Computed properties of MnCoNi4Al4 (P4mm)

The starting structure is that of NiAl (Pm-3m), with 1/5 of the Ni replaced by Co and 1/5 of the Al replaced by Mn in one ordered arrangement.

The geometry is from PBE (VASP, 500 eV cutoff) under symmetry constraints. Single-point runs followed with LAK (VASP). Values from the machine-learned potential SevenNet-0 follow a separate relaxation.

Computing times, on virtual CPUs of a shared server
Method | k-points | One run
PBE (VASP) | 12×12×3 | 2.4 min on 6 CPUs
LAK (VASP) | 12×12×3 | 11 min on 16 CPUs
SevenNet-0 | n/a | under 1 s on 1 CPU
One run is the wall time to compute the 10-atom cell from scratch, at fixed geometry with those k-points, plus any analysis of its bands, orbitals and charges, which differs between methods.

The density of states is a broadened average over interpolated bands, and can be 20% or more from the value at the Fermi level itself. The formation energy's elemental references include antiferromagnetic fcc Mn. Bulk MnCoNi4Al4 was computed with parallel spins. At its relaxed geometry under PBE, one antiparallel start ends within 15 meV per magnetic atom, so the true order is left open.

The crystal is tetragonal (P4mm). Its primitive cell in extended XYZ format, in Å:
10
Lattice="-2.8976 0 0 0 -2.8976 0 0 0 14.3758" pbc="T T T"
Al -1.449 -1.449 1.443
Al -1.449 -1.449 4.349
Al -1.449 -1.449 10.011
Al -1.449 -1.449 12.928
Mn -1.449 -1.449 7.224
Co 0 0 8.613
Ni 0 0 14.364
Ni 0 0 2.895
Ni 0 0 5.755
Ni 0 0 11.486

Property | PBE | SevenNet-0 | LAK
Formation energy (eV/atom) | −0.535 | −0.538 | n/a
Spin moment per atom (μB) | 0.45 | n/a | 0.54
Volume per atom (Å³) | 12.07 | 11.94 | n/a
Bulk modulus (GPa) | n/a | 143 | n/a
Density of states at E_F (states/eV per atom) | 0.49 | n/a | 0.42

It has no band gap in PBE.

At 0 K, SevenNet-0 finds no imaginary vibration in a supercell of 40 atoms.